Relaxed structures: C26H28N4O2

Hydrostatic pressure was applied to C26H28N4O2. The atoms and the lattice relaxed at each pressure.

C26H28N4O2 (P21/c), relaxed in rVV10 (doubtful):
{"group": "P2_1/c", "cell": {"a": 6.084, "b": 16.489, "c": 11.435, "beta": 111.93}, "sites": [["C", "4e", 0.0539, 0.6369, 0.5242], ["C", "4e", 0.0672, 0.7057, 0.8428], ["C", "4e", 0.0933, 0.676, 0.2201], ["C", "4e", 0.115, 0.5574, 0.0958], ["C", "4e", 0.1372, 0.0606, 0.4712], ["C", "4e", 0.1444, 0.5389, 0.6964], ["C", "4e", 0.1601, 0.1782, 0.3455], ["C", "4e", 0.1821, 0.2045, 0.7197], ["C", "4e", 0.2022, 0.7359, 0.3132], ["C", "4e", 0.2253, 0.6141, 0.1888], ["C", "4e", 0.2679, 0.0577, 0.9444], ["C", "4e", 0.2693, 0.1196, 0.4409], ["C", "4e", 0.2929, 0.2387, 0.3125], ["H", "4e", 0.013, 0.1207, 0.0762], ["H", "4e", 0.0211, 0.1959, 0.9659], ["H", "4e", 0.0652, 0.0045, 0.2432], ["H", "4e", 0.1528, 0.6606, 0.9152], ["H", "4e", 0.2473, 0.6411, 0.5605], ["H", "4e", 0.2878, 0.1584, 0.6965], ["H", "4e", 0.2971, 0.0152, 0.8779], ["H", "4e", 0.3338, 0.0313, 0.0395], ["H", "4e", 0.3661, 0.1138, 0.9452], ["H", "4e", 0.3948, 0.7353, 0.3611], ["H", "4e", 0.413, 0.0136, 0.6266], ["H", "4e", 0.4173, 0.6117, 0.2378], ["H", "4e", 0.4611, 0.1207, 0.4911], ["H", "4e", 0.4851, 0.2397, 0.3615], ["N", "4e", 0.0158, 0.0753, 0.9045], ["N", "4e", 0.2418, 0.0028, 0.5637], ["O", "4e", 0.3631, 0.5507, 0.7353]]}

C26H28N4O2 (P21/c), relaxed in r2SCAN+D3(BJ):
{"group": "P2_1/c", "cell": {"a": 6.086, "b": 16.433, "c": 11.413, "beta": 111.78}, "sites": [["C", "4e", 0.0514, 0.6347, 0.5268], ["C", "4e", 0.0651, 0.7072, 0.8419], ["C", "4e", 0.0917, 0.6751, 0.2194], ["C", "4e", 0.1139, 0.557, 0.0955], ["C", "4e", 0.1361, 0.0606, 0.4719], ["C", "4e", 0.1487, 0.5377, 0.6992], ["C", "4e", 0.1595, 0.1776, 0.3464], ["C", "4e", 0.182, 0.2056, 0.7211], ["C", "4e", 0.1992, 0.7345, 0.3125], ["C", "4e", 0.2229, 0.6134, 0.1882], ["C", "4e", 0.2606, 0.0531, 0.9401], ["C", "4e", 0.2673, 0.1195, 0.442], ["C", "4e", 0.2914, 0.2381, 0.3139], ["H", "4e", 0.0156, 0.1183, 0.073], ["H", "4e", 0.0255, 0.193, 0.9633], ["H", "4e", 0.0725, 0.0063, 0.246], ["H", "4e", 0.1495, 0.6625, 0.9143], ["H", "4e", 0.2427, 0.64, 0.5619], ["H", "4e", 0.2859, 0.0104, 0.8733], ["H", "4e", 0.2869, 0.1596, 0.6981], ["H", "4e", 0.3246, 0.0262, 0.0342], ["H", "4e", 0.3623, 0.108, 0.9415], ["H", "4e", 0.3901, 0.7336, 0.3607], ["H", "4e", 0.4091, 0.0139, 0.626], ["H", "4e", 0.4133, 0.6105, 0.2374], ["H", "4e", 0.4573, 0.121, 0.4926], ["H", "4e", 0.4819, 0.2394, 0.3632], ["N", "4e", 0.0123, 0.0728, 0.9014], ["N", "4e", 0.2394, 0.0034, 0.5642], ["O", "4e", 0.3637, 0.5514, 0.7378]]}

C26H28N4O2 (P21/c), at 0.5 GPa, relaxed in rVV10 (doubtful):
{"group": "P2_1/c", "cell": {"a": 6.014, "b": 16.27, "c": 11.359, "beta": 112.02}, "sites": [["C", "4e", 0.0541, 0.6364, 0.5167], ["C", "4e", 0.0662, 0.7017, 0.8439], ["C", "4e", 0.0933, 0.6784, 0.2208], ["C", "4e", 0.1159, 0.5582, 0.0964], ["C", "4e", 0.1392, 0.0611, 0.4709], ["C", "4e", 0.1416, 0.5413, 0.6952], ["C", "4e", 0.1633, 0.1804, 0.3453], ["C", "4e", 0.1861, 0.2007, 0.7192], ["C", "4e", 0.2031, 0.7394, 0.3142], ["C", "4e", 0.2272, 0.6157, 0.1901], ["C", "4e", 0.2729, 0.1207, 0.4408], ["C", "4e", 0.2738, 0.0601, 0.9489], ["C", "4e", 0.2978, 0.2417, 0.3125], ["H", "4e", 0.0092, 0.117, 0.083], ["H", "4e", 0.0249, 0.1967, 0.9792], ["H", "4e", 0.0592, 0, 0.2446], ["H", "4e", 0.1522, 0.6558, 0.9168], ["H", "4e", 0.2496, 0.6413, 0.555], ["H", "4e", 0.294, 0.1541, 0.6966], ["H", "4e", 0.3053, 0.0197, 0.8796], ["H", "4e", 0.3384, 0.0306, 0.0427], ["H", "4e", 0.373, 0.1176, 0.9544], ["H", "4e", 0.398, 0.7392, 0.3628], ["H", "4e", 0.4179, 0.0137, 0.6277], ["H", "4e", 0.4216, 0.6135, 0.2394], ["H", "4e", 0.4669, 0.1217, 0.4914], ["H", "4e", 0.4923, 0.2425, 0.3622], ["N", "4e", 0.0184, 0.0771, 0.9083], ["N", "4e", 0.2452, 0.0023, 0.5637], ["O", "4e", 0.3633, 0.5519, 0.7335]]}

C26H28N4O2 (P21/c), at 1 GPa, relaxed in rVV10 (doubtful):
{"group": "P2_1/c", "cell": {"a": 6.062, "b": 15.08, "c": 11.958, "beta": 114.11}, "sites": [["C", "4e", 0.073, 0.6411, 0.5201], ["C", "4e", 0.0852, 0.6936, 0.854], ["C", "4e", 0.1053, 0.6806, 0.2305], ["C", "4e", 0.1204, 0.5581, 0.0997], ["C", "4e", 0.1309, 0.5401, 0.6898], ["C", "4e", 0.1378, 0.0612, 0.4652], ["C", "4e", 0.154, 0.1825, 0.3331], ["C", "4e", 0.1698, 0.1933, 0.706], ["C", "4e", 0.2201, 0.7446, 0.3234], ["C", "4e", 0.2367, 0.6161, 0.1958], ["C", "4e", 0.2693, 0.1219, 0.4307], ["C", "4e", 0.2789, 0.0702, 0.9604], ["C", "4e", 0.2864, 0.2457, 0.2977], ["H", "4e", 0.006, 0.7084, 0.5217], ["H", "4e", 0.0098, 0.62, 0.4241], ["H", "4e", 0.0358, 0.0001, 0.2335], ["H", "4e", 0.1753, 0.6445, 0.9249], ["H", "4e", 0.2705, 0.6409, 0.5632], ["H", "4e", 0.276, 0.1444, 0.6826], ["H", "4e", 0.3238, 0.0307, 0.8957], ["H", "4e", 0.3456, 0.0372, 0.0501], ["H", "4e", 0.3669, 0.1352, 0.9708], ["H", "4e", 0.4173, 0.7449, 0.3694], ["H", "4e", 0.4246, 0.014, 0.6222], ["H", "4e", 0.433, 0.6133, 0.2434], ["H", "4e", 0.4655, 0.1229, 0.4792], ["H", "4e", 0.483, 0.2463, 0.3451], ["N", "4e", 0.0181, 0.0812, 0.9129], ["N", "4e", 0.248, 0.0022, 0.5611], ["O", "4e", 0.3564, 0.545, 0.733]]}

C26H28N4O2 (P21/c), at 1 GPa, relaxed in r2SCAN+D3(BJ):
{"group": "P2_1/c", "cell": {"a": 6.029, "b": 15.253, "c": 11.729, "beta": 113.39}, "sites": [["C", "4e", 0.0716, 0.6386, 0.5215], ["C", "4e", 0.0809, 0.6955, 0.8519], ["C", "4e", 0.1028, 0.6798, 0.2288], ["C", "4e", 0.1192, 0.5579, 0.099], ["C", "4e", 0.136, 0.5394, 0.6932], ["C", "4e", 0.1372, 0.0611, 0.466], ["C", "4e", 0.1547, 0.1818, 0.3349], ["C", "4e", 0.1722, 0.1949, 0.7085], ["C", "4e", 0.2159, 0.7432, 0.3215], ["C", "4e", 0.2341, 0.6157, 0.1944], ["C", "4e", 0.2686, 0.1215, 0.4319], ["C", "4e", 0.2717, 0.0648, 0.9563], ["C", "4e", 0.2871, 0.2448, 0.3002], ["H", "4e", 0.0043, 0.7043, 0.5253], ["H", "4e", 0.0066, 0.6189, 0.4243], ["H", "4e", 0.0437, 0.0018, 0.2375], ["H", "4e", 0.1695, 0.647, 0.9227], ["H", "4e", 0.2677, 0.6389, 0.5624], ["H", "4e", 0.2782, 0.1464, 0.6853], ["H", "4e", 0.3134, 0.0248, 0.8907], ["H", "4e", 0.3358, 0.0326, 0.0467], ["H", "4e", 0.3636, 0.1277, 0.966], ["H", "4e", 0.4116, 0.7434, 0.3674], ["H", "4e", 0.4208, 0.0137, 0.6216], ["H", "4e", 0.429, 0.6128, 0.2419], ["H", "4e", 0.4633, 0.1227, 0.4807], ["H", "4e", 0.4823, 0.2455, 0.348], ["N", "4e", 0.0142, 0.0783, 0.9102], ["N", "4e", 0.2457, 0.0024, 0.561], ["O", "4e", 0.3584, 0.5471, 0.7364]]}

C26H28N4O2 (P21/c), at 1 GPa, relaxed in HSE06+D3(BJ):
{"group": "P2_1/c", "cell": {"a": 6.059, "b": 15.432, "c": 11.723, "beta": 113.84}, "sites": [["C", "4e", 0.068, 0.6387, 0.5236], ["C", "4e", 0.0794, 0.6998, 0.8516], ["C", "4e", 0.1006, 0.6777, 0.228], ["C", "4e", 0.1184, 0.5574, 0.0989], ["C", "4e", 0.1346, 0.5398, 0.6935], ["C", "4e", 0.1372, 0.0604, 0.4673], ["C", "4e", 0.155, 0.1795, 0.3364], ["C", "4e", 0.173, 0.1993, 0.7098], ["C", "4e", 0.2135, 0.74, 0.3214], ["C", "4e", 0.2319, 0.6145, 0.1943], ["C", "4e", 0.268, 0.1199, 0.4339], ["C", "4e", 0.2722, 0.0658, 0.9547], ["C", "4e", 0.2872, 0.2415, 0.3021], ["H", "4e", 0.0016, 0.6202, 0.4258], ["H", "4e", 0.0027, 0.7037, 0.5287], ["H", "4e", 0.0443, 0.0016, 0.2377], ["H", "4e", 0.1677, 0.6522, 0.9232], ["H", "4e", 0.2636, 0.6387, 0.5644], ["H", "4e", 0.2785, 0.1516, 0.6864], ["H", "4e", 0.3125, 0.0252, 0.8897], ["H", "4e", 0.339, 0.035, 0.0461], ["H", "4e", 0.3637, 0.1277, 0.9625], ["H", "4e", 0.4087, 0.7402, 0.3681], ["H", "4e", 0.4188, 0.0138, 0.624], ["H", "4e", 0.4263, 0.6119, 0.2428], ["H", "4e", 0.4622, 0.1208, 0.4834], ["H", "4e", 0.4819, 0.2422, 0.3506], ["N", "4e", 0.0164, 0.0789, 0.909], ["N", "4e", 0.2446, 0.0025, 0.5625], ["O", "4e", 0.3554, 0.5471, 0.7365]]}
